Relaxed structures: Li6MgCl8

In Li6MgCl8, one Li atom in 12 was replaced by Na or Co. All runs used one cell of 30 atoms, in which the atoms and the lattice relaxed.

Li6MgCl8 (I4/mmm), relaxed in PBEsol (VASP):
{"group": "I4/mmm", "cell": {"a": 7.189, "c": 10.169}, "sites": [["Cl", "4d", 0, 0.5, 0.25], ["Cl", "4e", 0, 0, 0.2435], ["Cl", "8h", 0.2435, 0.2435, 0], ["Li", "4c", 0, 0.5, 0], ["Li", "8f", 0.25, 0.25, 0.25], ["Mg", "2a", 0, 0, 0]]}

Li6MgCl8 (I4/mmm), relaxed in revPBE (SIESTA):
{"group": "I4/mmm", "cell": {"a": 7.45, "c": 10.534}, "sites": [["Cl", "4d", 0, 0.5, 0.25], ["Cl", "4e", 0, 0, 0.2408], ["Cl", "8h", 0.2408, 0.2408, 0], ["Li", "4c", 0, 0.5, 0], ["Li", "8f", 0.25, 0.25, 0.25], ["Mg", "2a", 0, 0, 0]]}

Na substituting for Li in Li6MgCl8 (I4/mmm), 1 in 12, relaxed in PBEsol (VASP):
{"group": "C2/m", "cell": {"a": 10.262, "b": 10.258, "c": 10.256, "beta": 90.66}, "sites": [["Cl", "4g", 0, 0.241, 0], ["Cl", "4h", 0, 0.2488, 0.5], ["Cl", "4i", 0.0052, 0, 0.2534], ["Cl", "4i", 0.0115, 0.5, 0.739], ["Cl", "4i", 0.2406, 0, 0.0113], ["Cl", "4i", 0.2485, 0, 0.4947], ["Cl", "8j", 0.2484, 0.2423, 0.2503], ["Li", "2a", 0, 0, 0], ["Li", "2c", 0, 0, 0.5], ["Li", "2d", 0, 0.5, 0.5], ["Li", "4e", 0.25, 0.25, 0], ["Li", "4f", 0.25, 0.25, 0.5], ["Li", "8j", 0.0022, 0.2474, 0.7472], ["Mg", "4i", 0.2463, 0, 0.2537], ["Na", "2b", 0, 0.5, 0]]}

Na substituting for Li in Li6MgCl8 (I4/mmm), 1 in 12, relaxed in revPBE (SIESTA):
{"group": "C2/m", "cell": {"a": 10.625, "b": 10.632, "c": 10.629, "beta": 90.65}, "sites": [["Cl", "4g", 0, 0.2512, 0], ["Cl", "4h", 0, 0.2588, 0.5], ["Cl", "4i", 0.0078, 0.5, 0.754], ["Cl", "4i", 0.014, 0, 0.2391], ["Cl", "4i", 0.2408, 0.5, 0.5142], ["Cl", "4i", 0.2484, 0.5, 0.9923], ["Cl", "8j", 0.2484, 0.2603, 0.7504], ["Li", "2a", 0, 0, 0], ["Li", "2b", 0, 0.5, 0], ["Li", "2d", 0, 0.5, 0.5], ["Li", "4e", 0.25, 0.25, 0], ["Li", "4f", 0.25, 0.25, 0.5], ["Li", "8j", 0.0023, 0.2528, 0.2467], ["Mg", "4i", 0.2464, 0.5, 0.7542], ["Na", "2c", 0, 0, 0.5]]}

Co substituting for Li in Li6MgCl8 (I4/mmm), 1 in 12, spin-polarized, relaxed in PBEsol (VASP):
{"group": "C2/m", "cell": {"a": 10.121, "b": 10.137, "c": 10.125, "beta": 90.42}, "sites": [["Cl", "4g", 0, 0.2506, 0], ["Cl", "4h", 0, 0.2542, 0.5], ["Cl", "4i", 0.0035, 0.5, 0.7435], ["Cl", "4i", 0.0075, 0, 0.2519], ["Cl", "4i", 0.2442, 0.5, 0.5038], ["Cl", "4i", 0.2492, 0.5, 0.9926], ["Cl", "8j", 0.2489, 0.2561, 0.7496], ["Co", "2d", 0, 0.5, 0.5], ["Li", "2a", 0, 0, 0], ["Li", "2b", 0, 0.5, 0], ["Li", "2c", 0, 0, 0.5], ["Li", "4e", 0.25, 0.25, 0], ["Li", "4f", 0.25, 0.25, 0.5], ["Li", "8j", 0.0014, 0.251, 0.2514], ["Mg", "4i", 0.2474, 0.5, 0.7475]]}

Co substituting for Li in Li6MgCl8 (I4/mmm), 1 in 12, spin-polarized, relaxed in revPBE (SIESTA):
{"group": "C2/m", "cell": {"a": 10.475, "b": 10.496, "c": 10.472, "beta": 90.52}, "sites": [["Cl", "4g", 0, 0.2506, 0], ["Cl", "4h", 0, 0.2538, 0.5], ["Cl", "4i", 0.0059, 0.5, 0.7427], ["Cl", "4i", 0.0105, 0, 0.2522], ["Cl", "4i", 0.2432, 0.5, 0.5059], ["Cl", "4i", 0.249, 0.5, 0.9897], ["Cl", "8j", 0.2486, 0.2586, 0.7493], ["Co", "2d", 0, 0.5, 0.5], ["Li", "2a", 0, 0, 0], ["Li", "2b", 0, 0.5, 0], ["Li", "2c", 0, 0, 0.5], ["Li", "4e", 0.25, 0.25, 0], ["Li", "4f", 0.25, 0.25, 0.5], ["Li", "8j", 0.0017, 0.251, 0.2522], ["Mg", "4i", 0.2466, 0.5, 0.7465]]}
